Computed properties of AuBiSn2 (P-3m1)

This crystal was built from AuInSn2 (P-3m1; itself made from AuSn by substitution) by replacing In by Bi.

Structure relaxed by PBEsol in the program VASP. Relaxed separately: the machine-learned potential PET-MAD-S 1.6.

Computing times, on virtual CPUs of a shared server
Method | k-points | One run
PBEsol (VASP) | 10×10×7 | 76 s on 1 CPU
r2SCAN (VASP) | 10×10×7 | 3.4 min on 1 CPU
PET-MAD-S 1.6 | n/a | under 1 s on 1 CPU
One run is the wall time to compute the 4-atom cell from scratch, at fixed geometry with those k-points, plus any analysis of its bands, orbitals and charges, which differs between methods.

A machine-learned potential finds that this structure, once disturbed, distorts and gains at least 24 meV per atom. The density of states is a broadened average over interpolated bands, and can be 20% or more from the value at the Fermi level itself. The Fermi velocity is from interpolated bands, which at times puts it 10 to 20% too low.

Formation energy (eV/atom): PBEsol gives −0.071, PET-MAD-S 1.6 gives 0.000
Volume per atom (Å³): PBEsol gives 27.00, PET-MAD-S 1.6 gives 27.48
Bulk modulus (GPa): PET-MAD-S 1.6 gives 65
Density of states at E_F (states/eV per atom): PBEsol gives 0.47
Highest phonon at Γ (cm⁻¹): PET-MAD-S 1.6 gives 130
Mean Fermi velocity (10⁵ m/s): PBEsol gives 9.4

It has no band gap in PBEsol.

At 0 K, local-orbital WC in the program SIESTA finds no imaginary vibration at the zone centre.

The crystal is trigonal, P-3m1 (No. 164), with a = 4.404 Å, c = 6.430 Å. Its sites are Bi 1b (0, 0, 1/2); Sn 2d (1/3, 2/3, 0.195); Au 1a (0, 0, 0).